Relaxed structures: Ag7Ni2Sn2Sb

In Ag7Ni2Sn2Sb at 12 GPa, every Ni atom was replaced by Co or Pd. Each began in the structure of Ag7Ni2Sn2Sb, and the atoms and the lattice relaxed at 12 GPa within its symmetry.

Ag7Ni2Sn2Sb (P-3m1), at 12 GPa, relaxed in PBEsol (VASP):
{"group": "P-3m1", "cell": {"a": 4.444, "c": 10.985}, "sites": [["Ag", "1a", 0, 0, 0], ["Ag", "2d", "1/3", "2/3", 0.4189], ["Ag", "2d", "1/3", "2/3", 0.6769], ["Ag", "2d", "1/3", "2/3", 0.9221], ["Ni", "2c", 0, 0, 0.249], ["Sb", "1b", 0, 0, 0.5], ["Sn", "2d", "1/3", "2/3", 0.1762]]}

Ag7Co2Sn2Sb (P-3m1), at 12 GPa, spin-polarized, relaxed in PBEsol (VASP):
{"group": "P-3m1", "cell": {"a": 4.435, "c": 10.946}, "sites": [["Ag", "1a", 0, 0, 0], ["Ag", "2d", "1/3", "2/3", 0.418], ["Ag", "2d", "1/3", "2/3", 0.6747], ["Ag", "2d", "1/3", "2/3", 0.9199], ["Co", "2c", 0, 0, 0.2513], ["Sb", "1b", 0, 0, 0.5], ["Sn", "2d", "1/3", "2/3", 0.1762]]}

Ag7Pd2Sn2Sb (P-3m1), at 12 GPa, relaxed in PBEsol (VASP):
{"group": "P-3m1", "cell": {"a": 4.508, "c": 11.118}, "sites": [["Ag", "1a", 0, 0, 0], ["Ag", "2d", "1/3", "2/3", 0.4145], ["Ag", "2d", "1/3", "2/3", 0.6688], ["Ag", "2d", "1/3", "2/3", 0.9175], ["Pd", "2c", 0, 0, 0.2483], ["Sb", "1b", 0, 0, 0.5], ["Sn", "2d", "1/3", "2/3", 0.1697]]}
